SrNiSi2 (Cmcm)

This crystal was modelled from SrNiGe2 (Cmcm) by replacing Ge by Si.

Method
VASP relaxed the cell in r2SCAN, with PBE PAW potentials (Si, Ni, Sr_sv), a 500 eV cutoff, Gaussian smearing of 0.1 eV. That geometry also served for RPA@r2SCAN (VASP). A copy was also relaxed with PBEsol (VASP).

Computing times, on virtual CPUs of a shared AMD EPYC server
Method | k-points | One run
r2SCAN (VASP) | 9×9×9 | not given
r2SCAN (GPAW) | 9×9×9 | 14 min on 8 CPUs
PBEsol (VASP) | 9×9×9 | not given
RPA@r2SCAN (VASP) | n/a | not given
PBEsol+DMFT (w2dynamics) | 8×8×8 | not given
One run is the wall time to compute the 8-atom cell from scratch, at fixed geometry with those k-points, plus any analysis of its bands, orbitals and charges, which differs between methods. The RPA's time for a cell covers about twenty starts of its program, on the primitive cell and several k-meshes, which count as one run. DMFT's k-points and times are for primitive cells, which can have fewer atoms, and one run covers its bands and all the iterations of its loop.

The properties listed below are for a state with no moment on Ni. The RPA's numerical error is about 5 meV per atom in a crystal with a clear gap and 15 in one without, or at times three times that, so it doesn't resolve smaller differences. Its formation energies count from magnetic elements whose own energies can be 0.1 to 0.2 eV per atom off. The density of states is a broadened average over interpolated bands, and can be 20% or more from the value at the Fermi level itself.

Properties
Method | Formation energy (eV/atom) | Volume per atom (Å³) | Density of states at E_F (states/eV per atom)
r2SCAN | −0.520 | 18.28 | 0.44
PBEsol | −0.569 | 17.84 | 0.47
RPA@r2SCAN | −0.464 | n/a | n/a

It has no band gap in r2SCAN, and the states at the Fermi level are mainly Ni d and Si p. Dynamical mean-field theory (PBEsol+DMFT in w2dynamics; U = 8.5 eV and J = 0.93 eV on Ni d) describes the paramagnet at 600 K. Such results depend on U and J. The paramagnet is a Fermi liquid. It has a mass enhancement of 1.1 and no large unscreened d moment.

Stability
At 0 K, the machine-learned potential SevenNet-l3i5 finds no imaginary vibration in a supercell of 32 atoms.

Structure
data_SrNiSi2
_symmetry_space_group_name_H-M 'Cmcm'
_symmetry_Int_Tables_number 63
_cell_length_a 4.291
_cell_length_b 16.948
_cell_length_c 4.021
_cell_angle_alpha 90
_cell_angle_beta 90
_cell_angle_gamma 90
loop_
_atom_site_label
_atom_site_fract_x
_atom_site_fract_y
_atom_site_fract_z
Ni1 0 0.6813 0.25
Si1 0 0.5411 0.25
Si2 0 0.2504 0.25
Sr1 0 0.1076 0.75